SnPb3Se2Te2 (Cmmm)

SnPb3Se2Te2 was built from MgCd3Se2Te2 (Cmmm; itself made from CdTe by substitution) by replacing Cd by Pb, then replacing Mg by Sn.

The geometry is from r2SCAN (VASP, 450 eV cutoff) under symmetry constraints. Values from PBEsol (VASP) and the machine-learned potential MACE-MPA-0 follow a separate relaxation.

Computing times, on virtual CPUs of a shared Intel Xeon server
Method | k-points | One run
r2SCAN (VASP) | 4×4×6 | not given
r2SCAN (GPAW) | 4×4×6 | 8.7 min on 8 CPUs
PBEsol (VASP) | 4×4×6 | not given
v2-sregTM (VASP) | 4×4×6 | not given
MACE-MPA-0 | n/a | under 1 s on 1 CPU
One run is the wall time to compute the 8-atom cell from scratch, at fixed geometry with those k-points, plus any analysis of its bands, orbitals and charges, which differs between methods.

A machine-learned potential finds that this structure, once disturbed, distorts and gains at least 9 meV per atom.

data_SnPb3Se2Te2
_symmetry_space_group_name_H-M 'Cmmm'
_symmetry_Int_Tables_number 65
_cell_length_a 8.939
_cell_length_b 12.684
_cell_length_c 4.468
_cell_angle_alpha 90
_cell_angle_beta 90
_cell_angle_gamma 90
loop_
_atom_site_label
_atom_site_fract_x
_atom_site_fract_y
_atom_site_fract_z
Sn1 0 0 0.5
Se1 0 0.2471 0.5
Pb1 0.25 0.25 0
Pb2 0 0.5 0.5
Te1 0.2446 0 0

Sn has 2 Se at 3.13 and 4 Te at 3.13 Å.

At 0 K, MACE-MPA-0 finds it unstable, with imaginary vibration at the zone centre (down to 72i cm⁻¹).

Method | Formation energy (eV/atom) | Volume per atom (Å³) | Bulk modulus (GPa)
r2SCAN | −0.498 | 31.66 | n/a
PBEsol | −0.405 | 30.45 | n/a
MACE-MPA-0 | −0.442 | 32.35 | 39

It has no band gap in r2SCAN. The tight-binding model GFN1-xTB disagrees on the bulk modulus, giving 97 GPa.